Relaxed structures: Sb2SeTe2

Biaxial strain was applied to a sheet of Sb2SeTe2 in its plane. Positive strain is tensile. Only the atoms relaxed in the strained cells.

A sheet of Sb2SeTe2, relaxed in r2SCAN (VASP):
5
Lattice="4.2085 0 0 -2.1043 3.6447 0 0 0 20.0328" pbc="T T F"
Te 0 2.43 6.489
Sb 0 0 8.219
Se 2.104 1.215 10.016
Sb 0 2.43 11.813
Te 0 0 13.544

A sheet of Sb2SeTe2, -0.5% biaxial strain in its plane, relaxed in PBE (VASP):
5
Lattice="4.2084 0 0 -2.1042 3.6446 0 0 0 20.0328" pbc="T T F"
Te 0 2.43 6.45
Sb 0 0 8.203
Se 2.104 1.215 10.016
Sb 0 2.43 11.83
Te 0 0 13.583

A sheet of Sb2SeTe2, -0.5% biaxial strain in its plane, relaxed in PBEsol (GPAW):
5
Lattice="4.1322 0 0 -2.0661 3.5786 0 0 0 20.0328" pbc="T T F"
Te 0 2.386 6.493
Sb 0 0 8.235
Se 2.066 1.193 10.016
Sb 0 2.386 11.798
Te 0 0 13.539

A sheet of Sb2SeTe2, +0.5% biaxial strain in its plane, relaxed in PBE (VASP):
5
Lattice="4.2507 0 0 -2.1254 3.6812 0 0 0 20.0328" pbc="T T F"
Te 0 2.454 6.486
Sb 0 0 8.221
Se 2.125 1.227 10.016
Sb 0 2.454 11.811
Te 0 0 13.547

A sheet of Sb2SeTe2, +0.5% biaxial strain in its plane, relaxed in PBEsol (GPAW):
5
Lattice="4.1738 0 0 -2.0869 3.6146 0 0 0 20.0328" pbc="T T F"
Te 0 2.41 6.53
Sb 0 0 8.255
Se 2.087 1.205 10.016
Sb 0 2.41 11.778
Te 0 0 13.503

A sheet of Sb2SeTe2, +1% biaxial strain in its plane, relaxed in PBE (VASP):
5
Lattice="4.2718 0 0 -2.1359 3.6995 0 0 0 20.0328" pbc="T T F"
Te 0 2.466 6.503
Sb 0 0 8.231
Se 2.136 1.233 10.016
Sb 0 2.466 11.802
Te 0 0 13.529

A sheet of Sb2SeTe2, +1% biaxial strain in its plane, relaxed in PBEsol (GPAW):
5
Lattice="4.1945 0 0 -2.0973 3.6326 0 0 0 20.0328" pbc="T T F"
Te 0 2.422 6.549
Sb 0 0 8.265
Se 2.097 1.211 10.016
Sb 0 2.422 11.768
Te 0 0 13.484

A sheet of Sb2SeTe2, +1% biaxial strain in its plane, relaxed in r2SCAN (VASP):
5
Lattice="4.2505 0 0 -2.1253 3.6811 0 0 0 20.0328" pbc="T T F"
Te 0 2.454 6.523
Sb 0 0 8.237
Se 2.125 1.227 10.016
Sb 0 2.454 11.796
Te 0 0 13.51
